Crystal record: V4CoRh5Pt2 (C2/m)

V4CoRh5Pt2 was built from V2Rh3Pt (Cmmm) by replacing 16.7% of the Rh by Co in an ordered pattern.

How was it computed?
The geometry is from r2SCAN (VASP, 500 eV cutoff) under symmetry constraints. Values from the machine-learned potential MACE-MPA-0 and optPBE-vdW (VASP) follow a separate relaxation.

Computing times, on virtual CPUs of a shared Intel Xeon server
Method | k-points | One run
r2SCAN (VASP) | 6×6×6 | 3.5 min on 16 CPUs
optPBE-vdW (VASP) | 6×6×6 | 2.4 min on 8 CPUs
MACE-MPA-0 | n/a | under 1 s on 1 CPU
One run is the wall time to compute the 12-atom cell from scratch, at fixed geometry with those k-points, plus any analysis of its bands, orbitals and charges, which differs between methods.

The properties listed below are for a state with no moment on Co. optPBE-vdW is a nonlocal van der Waals functional whose exchange was fitted to molecular dimers. The density of states is a broadened average over interpolated bands, and can be 20% or more from the value at the Fermi level itself.

Where are the atoms?
The crystal is monoclinic (C2/m). Its primitive cell in POSCAR format:
V4CoRh5Pt2
1.0
0.001 3.7149 3.7736
-0.001 3.7149 -3.7736
-5.7519 0 1.8853
V Co Rh Pt
4 1 5 2
Direct
0.1732 0.8363 0.326
0.6637 0.3268 0.326
0.3363 0.6732 0.674
0.8268 0.1637 0.674
0.5 0 0
0 0.5 0
0.3378 0.1622 0.6664
0.8304 0.6696 0.6619
0.6622 0.8378 0.3336
0.1696 0.3304 0.3381
0 0 0
0.5 0.5 0

What is known of its stability?
At 0 K, MACE-MPA-0 finds no imaginary vibration in a supercell of 48 atoms. Its r2SCAN energy of mixing from V2Rh3Pt and V2Co3Pt in the Cmmm structure is +6 meV/atom.

What does the calculation predict?
Formation energy (eV/atom): r2SCAN gives −0.394, MACE-MPA-0 gives −0.385, optPBE-vdW gives −0.380
Volume per atom (Å³): r2SCAN gives 13.44, MACE-MPA-0 gives 13.88, optPBE-vdW gives 13.80
Bulk modulus (GPa): MACE-MPA-0 gives 238
Density of states within 0.4 eV of E_F (states/eV per atom): r2SCAN gives 0.92, optPBE-vdW gives 1.06

It has no band gap in r2SCAN, and the states at the Fermi level are mainly V d and Rh d.